Relaxed structures: Ta3CN2

In Ta3CN2, every Ta atom was replaced by Nb or Ru. Each began in the structure of Ta3CN2, and the atoms and the lattice relaxed within its symmetry.

Ta3CN2 (Amm2), relaxed in r2SCAN (VASP):
{"group": "Amm2", "cell": {"a": 2.927, "b": 9.197, "c": 5.202}, "sites": [["C", "2a", 0, 0, 0.3915], ["N", "4d", 0, 0.1956, 0.8074], ["Ta", "2a", 0, 0, 0.9923], ["Ta", "4e", 0.5, 0.1654, 0.5006]]}

Nb3CN2 (Amm2), relaxed in r2SCAN (VASP):
{"group": "Amm2", "cell": {"a": 2.925, "b": 9.211, "c": 5.219}, "sites": [["C", "2a", 0, 0, 0.3905], ["N", "4d", 0, 0.195, 0.8075], ["Nb", "2a", 0, 0, 0.9925], ["Nb", "4e", 0.5, 0.1662, 0.501]]}

Nb3CN2 (Amm2), relaxed in PBEsol (Quantum ESPRESSO):
{"group": "Amm2", "cell": {"a": 2.904, "b": 9.149, "c": 5.18}, "sites": [["C", "2a", 0, 0, 0.3923], ["N", "4d", 0, 0.1957, 0.8067], ["Nb", "2a", 0, 0, 0.9924], ["Nb", "4e", 0.5, 0.1666, 0.501]]}

Ru3CN2 (Amm2), unstable to distortion according to a learned potential, relaxed in PBEsol (Quantum ESPRESSO):
{"group": "Amm2", "cell": {"a": 2.694, "b": 9.564, "c": 4.801}, "sites": [["C", "2a", 0, 0, 0.3671], ["N", "4d", 0, 0.1876, 0.8265], ["Ru", "2a", 0, 0, 0.9735], ["Ru", "4e", 0.5, 0.1515, 0.5032]]}

Ru3CN2 (Amm2), held on the lattice of Ta3CN2, relaxed in r2SCAN (VASP):
{"group": "Amm2", "cell": {"a": 2.927, "b": 9.197, "c": 5.202}, "sites": [["C", "2a", 0, 0, 0.3743], ["N", "4d", 0, 0.1695, 0.797], ["Ru", "2a", 0, 0, 0.9973], ["Ru", "4e", 0.5, 0.1474, 0.5172]]}

Ru3CN2 (Amm2), held on the lattice of Ta3CN2, relaxed in PBEsol (Quantum ESPRESSO):
{"group": "Amm2", "cell": {"a": 2.91, "b": 9.144, "c": 5.165}, "sites": [["C", "2a", 0, 0, 0.3746], ["N", "4d", 0, 0.1726, 0.8002], ["Ru", "2a", 0, 0, 0.9957], ["Ru", "4e", 0.5, 0.149, 0.5146]]}
